Relaxed structures: B

A uniaxial stress strained pure B along [1-100]. Positive strain is tensile. The atoms and the rest of the lattice relaxed, so that the only stress is the imposed one.

B (R-3m), relaxed in AM05 (VASP):
{"group": "R-3m", "cell": {"a": 4.874, "c": 12.507}, "sites": [["B", "18h", 0.0617, 0.5308, 0.309], ["B", "18h", 0.0953, 0.5476, 0.5584]]}

B (R-3m), -0.75% uniaxial strain along [1-100], relaxed in r2SCAN (VASP):
{"group": "C2/m", "cell": {"a": 8.423, "b": 4.91, "c": 5.033, "beta": 123.98}, "sites": [["B", "4i", 0.0104, 0, 0.6746], ["B", "4i", 0.2217, 0, 0.0733], ["B", "8j", 0.0744, 0.2937, 0.9275], ["B", "8j", 0.1682, 0.1775, 0.3259]]}

B (R-3m), -0.75% uniaxial strain along [1-100], relaxed in PBEsol (GPAW):
{"group": "C2/m", "cell": {"a": 8.376, "b": 4.882, "c": 5.018, "beta": 123.88}, "sites": [["B", "4i", 0.0112, 0, 0.6756], ["B", "4i", 0.2228, 0, 0.0735], ["B", "8j", 0.0748, 0.2955, 0.9272], ["B", "8j", 0.1681, 0.1782, 0.3249]]}

B (R-3m), +0.75% uniaxial strain along [1-100], relaxed in r2SCAN (VASP):
{"group": "C2/m", "cell": {"a": 8.55, "b": 4.892, "c": 5.049, "beta": 124.3}, "sites": [["B", "4i", 0.0094, 0, 0.6737], ["B", "4i", 0.2194, 0, 0.0723], ["B", "8j", 0.0734, 0.2951, 0.9269], ["B", "8j", 0.1676, 0.178, 0.3259]]}

B (R-3m), +0.75% uniaxial strain along [1-100], relaxed in PBEsol (GPAW):
{"group": "C2/m", "cell": {"a": 8.503, "b": 4.865, "c": 5.033, "beta": 124.21}, "sites": [["B", "4i", 0.0102, 0, 0.6747], ["B", "4i", 0.2207, 0, 0.0726], ["B", "8j", 0.0739, 0.2967, 0.9267], ["B", "8j", 0.1674, 0.1787, 0.3249]]}

B (R-3m), +1.5% uniaxial strain along [1-100], relaxed in r2SCAN (VASP):
{"group": "C2/m", "cell": {"a": 8.614, "b": 4.884, "c": 5.057, "beta": 124.47}, "sites": [["B", "4i", 0.0089, 0, 0.6732], ["B", "4i", 0.2181, 0, 0.0719], ["B", "8j", 0.073, 0.2957, 0.9266], ["B", "8j", 0.1672, 0.1782, 0.3259]]}

B (R-3m), +1.5% uniaxial strain along [1-100], relaxed in AM05 (VASP):
{"group": "C2/m", "cell": {"a": 8.569, "b": 4.859, "c": 5.046, "beta": 124.36}, "sites": [["B", "4i", 0.0097, 0, 0.6743], ["B", "4i", 0.2198, 0, 0.0721], ["B", "8j", 0.0736, 0.2973, 0.9265], ["B", "8j", 0.1671, 0.1789, 0.3247]]}

B (R-3m), +1.5% uniaxial strain along [1-100], relaxed in LDA (CP2K):
{"group": "C2/m", "cell": {"a": 8.508, "b": 4.824, "c": 4.999, "beta": 124.44}, "sites": [["B", "4i", 0.0092, 0, 0.6742], ["B", "4i", 0.2191, 0, 0.0721], ["B", "8j", 0.0733, 0.2966, 0.9265], ["B", "8j", 0.1669, 0.1782, 0.3249]]}

B (R-3m), +1.5% uniaxial strain along [1-100], other dimensions held, relaxed in r2SCAN (VASP):
{"group": "C2/m", "cell": {"a": 8.614, "b": 4.9, "c": 5.065, "beta": 124.54}, "sites": [["B", "4i", 0.0088, 0, 0.6732], ["B", "4i", 0.2184, 0, 0.0722], ["B", "8j", 0.073, 0.2951, 0.9269], ["B", "8j", 0.1674, 0.1779, 0.326]]}

B (R-3m), +1.5% uniaxial strain along [1-100], other dimensions held, relaxed in PBEsol (GPAW):
{"group": "C2/m", "cell": {"a": 8.566, "b": 4.873, "c": 5.049, "beta": 124.44}, "sites": [["B", "4i", 0.0096, 0, 0.6742], ["B", "4i", 0.2199, 0, 0.0726], ["B", "8j", 0.0736, 0.2967, 0.9267], ["B", "8j", 0.1673, 0.1786, 0.325]]}
